Relaxed structures: NbW3Se7Te

A uniaxial stress strained NbW3Se7Te along [1-100]. Positive strain is tensile. Indices refer to the conventional cell of the ordered crystal (P3m1). The atoms and the rest of the lattice relaxed, so that the only stress is the imposed one.

NbW3Se7Te (P3m1), -3% uniaxial strain along [1-100], relaxed in r2SCAN+D3(BJ):
{"group": "Cm", "cell": {"a": 5.639, "b": 3.381, "c": 26.555, "beta": 90.08}, "sites": [["Nb", "2a", 0.1653, 0.5, 0.1345], ["Se", "2a", 0.0023, 0, 0.1983], ["Se", "2a", 0.0036, 0, 0.5608], ["Se", "2a", 0.0044, 0, 0.6856], ["Se", "2a", 0.1617, 0.5, 0.3154], ["Se", "2a", 0.1624, 0.5, 0.4401], ["Se", "2a", 0.1635, 0.5, 0.8063], ["Se", "2a", 0.1643, 0.5, 0.9311], ["Te", "2a", 0.0066, 0, 0.0582], ["W", "2a", 0.1682, 0.5, 0.6232], ["W", "2a", 0.4979, 0.5, 0.3777], ["W", "2a", 0.4998, 0.5, 0.8687]]}

NbW3Se7Te (P3m1), -3% uniaxial strain along [1-100], relaxed in rVV10:
{"group": "Cm", "cell": {"a": 5.728, "b": 3.437, "c": 26.826, "beta": 90.05}, "sites": [["Nb", "2a", 0.1649, 0.5, 0.1344], ["Se", "2a", 0.0023, 0, 0.1988], ["Se", "2a", 0.0039, 0, 0.5603], ["Se", "2a", 0.0044, 0, 0.6862], ["Se", "2a", 0.1622, 0.5, 0.3154], ["Se", "2a", 0.1626, 0.5, 0.4412], ["Se", "2a", 0.1633, 0.5, 0.8053], ["Se", "2a", 0.1638, 0.5, 0.9313], ["Te", "2a", 0.0064, 0, 0.0575], ["W", "2a", 0.1682, 0.5, 0.6233], ["W", "2a", 0.4984, 0.5, 0.3782], ["W", "2a", 0.4995, 0.5, 0.8683]]}

NbW3Se7Te (P3m1), -3% uniaxial strain along [1-100], relaxed in HSE06+D3(BJ) (doubtful: this method may have relaxed the cell to another structure than the given one):
{"group": "Cm", "cell": {"a": 5.527, "b": 3.29, "c": 25.581, "beta": 90.06}, "sites": [["Nb", "2a", 0.1636, 0.5, 0.1354], ["Se", "2a", 0.0028, 0, 0.5583], ["Se", "2a", 0.0035, 0, 0.6886], ["Se", "2a", 0.1625, 0.5, 0.3136], ["Se", "2a", 0.163, 0.5, 0.4438], ["Se", "2a", 0.1651, 0.5, 0.8029], ["Se", "2a", 0.1658, 0.5, 0.9332], ["Se", "2a", 0.4985, 0.5, 0.2017], ["Te", "2a", 0.0084, 0, 0.0521], ["W", "2a", 0.001, 0, 0.8681], ["W", "2a", 0.1676, 0.5, 0.6235], ["W", "2a", 0.4982, 0.5, 0.3787]]}

NbW3Se7Te (P3m1), -1.5% uniaxial strain along [1-100], relaxed in r2SCAN+D3(BJ):
{"group": "Cm", "cell": {"a": 5.726, "b": 3.37, "c": 26.457, "beta": 90.04}, "sites": [["Nb", "2a", 0.1671, 0.5, 0.1342], ["Se", "2a", 0.0014, 0, 0.1977], ["Se", "2a", 0.0018, 0, 0.5609], ["Se", "2a", 0.0022, 0, 0.6856], ["Se", "2a", 0.1633, 0.5, 0.3151], ["Se", "2a", 0.1637, 0.5, 0.4397], ["Se", "2a", 0.1655, 0.5, 0.8068], ["Se", "2a", 0.1659, 0.5, 0.9315], ["Te", "2a", 0.0033, 0, 0.0588], ["W", "2a", 0.0003, 0, 0.8691], ["W", "2a", 0.1674, 0.5, 0.6232], ["W", "2a", 0.4981, 0.5, 0.3774]]}

NbW3Se7Te (P3m1), -1.5% uniaxial strain along [1-100], relaxed in rVV10:
{"group": "Cm", "cell": {"a": 5.816, "b": 3.424, "c": 26.717, "beta": 90.03}, "sites": [["Nb", "2a", 0.1665, 0.5, 0.1341], ["Se", "2a", 0.0014, 0, 0.1983], ["Se", "2a", 0.002, 0, 0.5603], ["Se", "2a", 0.0023, 0, 0.6862], ["Se", "2a", 0.1643, 0.5, 0.8056], ["Se", "2a", 0.1646, 0.5, 0.3151], ["Se", "2a", 0.1646, 0.5, 0.9316], ["Se", "2a", 0.1649, 0.5, 0.441], ["Te", "2a", 0.0033, 0, 0.058], ["W", "2a", 0.1675, 0.5, 0.6233], ["W", "2a", 0.4991, 0.5, 0.8686], ["W", "2a", 0.4994, 0.5, 0.3779]]}

NbW3Se7Te (P3m1), -1.5% uniaxial strain along [1-100], relaxed in HSE06+D3(BJ):
{"group": "Cm", "cell": {"a": 5.613, "b": 3.305, "c": 25.354, "beta": 90.08}, "sites": [["Nb", "2a", 0.1685, 0.5, 0.1336], ["Se", "2a", 0.0015, 0, 0.5582], ["Se", "2a", 0.0022, 0, 0.6887], ["Se", "2a", 0.1633, 0.5, 0.3123], ["Se", "2a", 0.164, 0.5, 0.4427], ["Se", "2a", 0.1652, 0.5, 0.8042], ["Se", "2a", 0.166, 0.5, 0.9348], ["Se", "2a", 0.4998, 0.5, 0.2], ["Te", "2a", 0.0036, 0, 0.0551], ["W", "2a", 0.0003, 0, 0.8695], ["W", "2a", 0.1672, 0.5, 0.6234], ["W", "2a", 0.4984, 0.5, 0.3774]]}

NbW3Se7Te (P3m1), +1.5% uniaxial strain along [1-100], relaxed in r2SCAN+D3(BJ):
{"group": "Cm", "cell": {"a": 5.9, "b": 3.339, "c": 26.332, "beta": 90.04}, "sites": [["Nb", "2a", 0.334, 0, 0.134], ["Se", "2a", 0.0013, 0, 0.1972], ["Se", "2a", 0.0017, 0, 0.5611], ["Se", "2a", 0.002, 0, 0.6855], ["Se", "2a", 0.3305, 0, 0.3152], ["Se", "2a", 0.3308, 0, 0.4396], ["Se", "2a", 0.3319, 0, 0.807], ["Se", "2a", 0.3323, 0, 0.9314], ["Te", "2a", 0.003, 0, 0.0591], ["W", "2a", 0.3341, 0, 0.6233], ["W", "2a", 0.4985, 0.5, 0.3773], ["W", "2a", 0.4999, 0.5, 0.8692]]}

NbW3Se7Te (P3m1), +1.5% uniaxial strain along [1-100], relaxed in rVV10:
{"group": "Cm", "cell": {"a": 5.993, "b": 3.39, "c": 26.57, "beta": 90.04}, "sites": [["Nb", "2a", 0.334, 0, 0.134], ["Se", "2a", 0.0018, 0, 0.1978], ["Se", "2a", 0.0021, 0, 0.5604], ["Se", "2a", 0.0024, 0, 0.6862], ["Se", "2a", 0.3302, 0, 0.3151], ["Se", "2a", 0.3305, 0, 0.4408], ["Se", "2a", 0.3315, 0, 0.8059], ["Se", "2a", 0.3318, 0, 0.9316], ["Te", "2a", 0.0035, 0, 0.0583], ["W", "2a", 0.3343, 0, 0.6233], ["W", "2a", 0.4983, 0.5, 0.3779], ["W", "2a", 0.4996, 0.5, 0.8687]]}

NbW3Se7Te (P3m1), +1.5% uniaxial strain along [1-100], relaxed in HSE06+D3(BJ):
{"group": "Cm", "cell": {"a": 5.784, "b": 3.257, "c": 25.288, "beta": 90.11}, "sites": [["Nb", "2a", 0.3344, 0, 0.1335], ["Se", "2a", 0.0001, 0, 0.1997], ["Se", "2a", 0.0015, 0, 0.5584], ["Se", "2a", 0.0026, 0, 0.6885], ["Se", "2a", 0.329, 0, 0.3125], ["Se", "2a", 0.33, 0, 0.4426], ["Se", "2a", 0.3318, 0, 0.8044], ["Se", "2a", 0.3329, 0, 0.9346], ["Te", "2a", 0.0056, 0, 0.0552], ["W", "2a", 0.0006, 0, 0.8695], ["W", "2a", 0.3338, 0, 0.6235], ["W", "2a", 0.4977, 0.5, 0.3775]]}

NbW3Se7Te (P3m1), +3% uniaxial strain along [1-100], relaxed in r2SCAN+D3(BJ):
{"group": "Cm", "cell": {"a": 5.988, "b": 3.323, "c": 26.286, "beta": 90.05}, "sites": [["Nb", "2a", 0.334, 0, 0.1341], ["Se", "2a", 0.0027, 0, 0.1971], ["Se", "2a", 0.0036, 0, 0.5612], ["Se", "2a", 0.004, 0, 0.6853], ["Se", "2a", 0.3285, 0, 0.3154], ["Se", "2a", 0.3289, 0, 0.4396], ["Se", "2a", 0.3304, 0, 0.8071], ["Se", "2a", 0.3308, 0, 0.9312], ["Te", "2a", 0.0053, 0, 0.0591], ["W", "2a", 0.335, 0, 0.6233], ["W", "2a", 0.4975, 0.5, 0.3775], ["W", "2a", 0.4994, 0.5, 0.8691]]}

NbW3Se7Te (P3m1), +3% uniaxial strain along [1-100], relaxed in rVV10:
{"group": "Cm", "cell": {"a": 6.082, "b": 3.375, "c": 26.508, "beta": 90.05}, "sites": [["Nb", "2a", 0.334, 0, 0.134], ["Se", "2a", 0.0032, 0, 0.1978], ["Se", "2a", 0.0042, 0, 0.5605], ["Se", "2a", 0.0047, 0, 0.6861], ["Se", "2a", 0.3281, 0, 0.3153], ["Se", "2a", 0.3285, 0, 0.4408], ["Se", "2a", 0.3297, 0, 0.8059], ["Se", "2a", 0.3302, 0, 0.9315], ["Te", "2a", 0.0057, 0, 0.0583], ["W", "2a", 0.3355, 0, 0.6233], ["W", "2a", 0.4973, 0.5, 0.378], ["W", "2a", 0.4989, 0.5, 0.8686]]}

NbW3Se7Te (P3m1), +3% uniaxial strain along [1-100], relaxed in HSE06+D3(BJ):
{"group": "Cm", "cell": {"a": 5.869, "b": 3.242, "c": 25.253, "beta": 90.11}, "sites": [["Nb", "2a", 0.3335, 0, 0.1337], ["Se", "2a", 0.0012, 0, 0.1998], ["Se", "2a", 0.0033, 0, 0.5586], ["Se", "2a", 0.0044, 0, 0.6884], ["Se", "2a", 0.3275, 0, 0.3128], ["Se", "2a", 0.3284, 0, 0.4426], ["Se", "2a", 0.3306, 0, 0.8044], ["Se", "2a", 0.3316, 0, 0.9343], ["Te", "2a", 0.0075, 0, 0.0551], ["W", "2a", 0.0004, 0, 0.8693], ["W", "2a", 0.3346, 0, 0.6235], ["W", "2a", 0.4972, 0.5, 0.3776]]}

NbW3Se7Te (P3m1), +3% uniaxial strain along [1-100], other dimensions held, relaxed in r2SCAN+D3(BJ):
{"group": "Cm", "cell": {"a": 5.988, "b": 3.356, "c": 26.39, "beta": 90.0}, "sites": [["Nb", "2a", 0.3341, 0, 0.8659], ["Se", "2a", 0.002, 0, 0.8035], ["Se", "2a", 0.0029, 0, 0.4384], ["Se", "2a", 0.0029, 0, 0.3151], ["Se", "2a", 0.3301, 0, 0.561], ["Se", "2a", 0.3301, 0, 0.6843], ["Se", "2a", 0.3309, 0, 0.1924], ["Se", "2a", 0.3309, 0, 0.069], ["Te", "2a", 0.0039, 0, 0.9402], ["W", "2a", 0.3347, 0, 0.3767], ["W", "2a", 0.4984, 0.5, 0.6227], ["W", "2a", 0.4992, 0.5, 0.1307]]}

NbW3Se7Te (P3m1), +3% uniaxial strain along [1-100], other dimensions held, relaxed in rVV10:
{"group": "Cm", "cell": {"a": 6.082, "b": 3.409, "c": 26.63, "beta": 90.0}, "sites": [["Nb", "2a", 0.334, 0, 0.866], ["Se", "2a", 0.0022, 0, 0.8029], ["Se", "2a", 0.0032, 0, 0.439], ["Se", "2a", 0.0032, 0, 0.3144], ["Se", "2a", 0.3299, 0, 0.5598], ["Se", "2a", 0.3299, 0, 0.6844], ["Se", "2a", 0.3307, 0, 0.0688], ["Se", "2a", 0.3307, 0, 0.1935], ["Te", "2a", 0.0042, 0, 0.941], ["W", "2a", 0.3348, 0, 0.3767], ["W", "2a", 0.4983, 0.5, 0.6222], ["W", "2a", 0.4991, 0.5, 0.1312]]}

NbW3Se7Te (P3m1), +3% uniaxial strain along [1-100], other dimensions held, relaxed in HSE06+D3(BJ):
{"group": "Cm", "cell": {"a": 5.869, "b": 3.29, "c": 25.288, "beta": 90.0}, "sites": [["Nb", "2a", 0.3349, 0, 0.8666], ["Se", "2a", 0.0008, 0, 0.8012], ["Se", "2a", 0.0024, 0, 0.441], ["Se", "2a", 0.0025, 0, 0.312], ["Se", "2a", 0.3286, 0, 0.6871], ["Se", "2a", 0.3286, 0, 0.558], ["Se", "2a", 0.3323, 0, 0.1949], ["Se", "2a", 0.3323, 0, 0.0657], ["Te", "2a", 0.0058, 0, 0.944], ["W", "2a", 0.0008, 0, 0.1303], ["W", "2a", 0.334, 0, 0.3765], ["W", "2a", 0.497, 0.5, 0.6226]]}
